Relaxed structures: ScInGaAlO6

Biaxial strain was applied to ScInGaAlO6 in the (0001) plane. Positive strain is tensile. Indices refer to the conventional cell of the ordered crystal (R3). The atoms and the rest of the lattice relaxed, so that the only stress is the imposed one.

ScInGaAlO6 (R3), relaxed in PBE (VASP):
{"group": "R3", "cell": {"a": 5.217, "c": 13.747}, "sites": [["Al", "3a", 0, 0, 0.1504], ["Ga", "3a", 0, 0, 0.6436], ["In", "3a", 0, 0, 0.3665], ["O", "9b", 0.0098, 0.6181, 0.4161], ["O", "9b", 0.0222, 0.3868, 0.9105], ["Sc", "3a", 0, 0, 0.8597]]}

ScInGaAlO6 (R3), -3% biaxial strain in the (0001) plane, relaxed in PBE (VASP):
{"group": "R3", "cell": {"a": 5.06, "c": 14.076}, "sites": [["Al", "3a", 0, 0, 0.8483], ["Ga", "3a", 0, 0, 0.3539], ["In", "3a", 0, 0, 0.6357], ["O", "9b", 0.0532, 0.3542, 0.4228], ["O", "9b", 0.0596, 0.7177, 0.9172], ["Sc", "3a", 0, 0, 0.142]]}

ScInGaAlO6 (R3), -1.5% biaxial strain in the (0001) plane, relaxed in PBE (VASP):
{"group": "R3", "cell": {"a": 5.138, "c": 13.907}, "sites": [["Al", "3a", 0, 0, 0.849], ["Ga", "3a", 0, 0, 0.3552], ["In", "3a", 0, 0, 0.6345], ["O", "9b", 0.0534, 0.355, 0.4228], ["O", "9b", 0.059, 0.7165, 0.9173], ["Sc", "3a", 0, 0, 0.1411]]}

ScInGaAlO6 (R3), +1.5% biaxial strain in the (0001) plane, relaxed in PBE (VASP):
{"group": "R3", "cell": {"a": 5.295, "c": 13.597}, "sites": [["Al", "3a", 0, 0, 0.8502], ["Ga", "3a", 0, 0, 0.3576], ["In", "3a", 0, 0, 0.6326], ["O", "9b", 0.0534, 0.356, 0.4228], ["O", "9b", 0.0576, 0.714, 0.9172], ["Sc", "3a", 0, 0, 0.1397]]}

ScInGaAlO6 (R3), +3% biaxial strain in the (0001) plane, relaxed in PBE (VASP):
{"group": "R3", "cell": {"a": 5.373, "c": 13.457}, "sites": [["Al", "3a", 0, 0, 0.1493], ["Ga", "3a", 0, 0, 0.6412], ["In", "3a", 0, 0, 0.3682], ["O", "9b", 0.0107, 0.6206, 0.4163], ["O", "9b", 0.023, 0.3867, 0.9106], ["Sc", "3a", 0, 0, 0.8608]]}

ScInGaAlO6 (R3), +3% biaxial strain in the (0001) plane, other dimensions held, relaxed in PBE (VASP):
{"group": "R3", "cell": {"a": 5.373, "c": 13.747}, "sites": [["Al", "3a", 0, 0, 0.1493], ["Ga", "3a", 0, 0, 0.6405], ["In", "3a", 0, 0, 0.3661], ["O", "9b", 0.0102, 0.6217, 0.4173], ["O", "9b", 0.023, 0.3854, 0.9113], ["Sc", "3a", 0, 0, 0.8582]]}
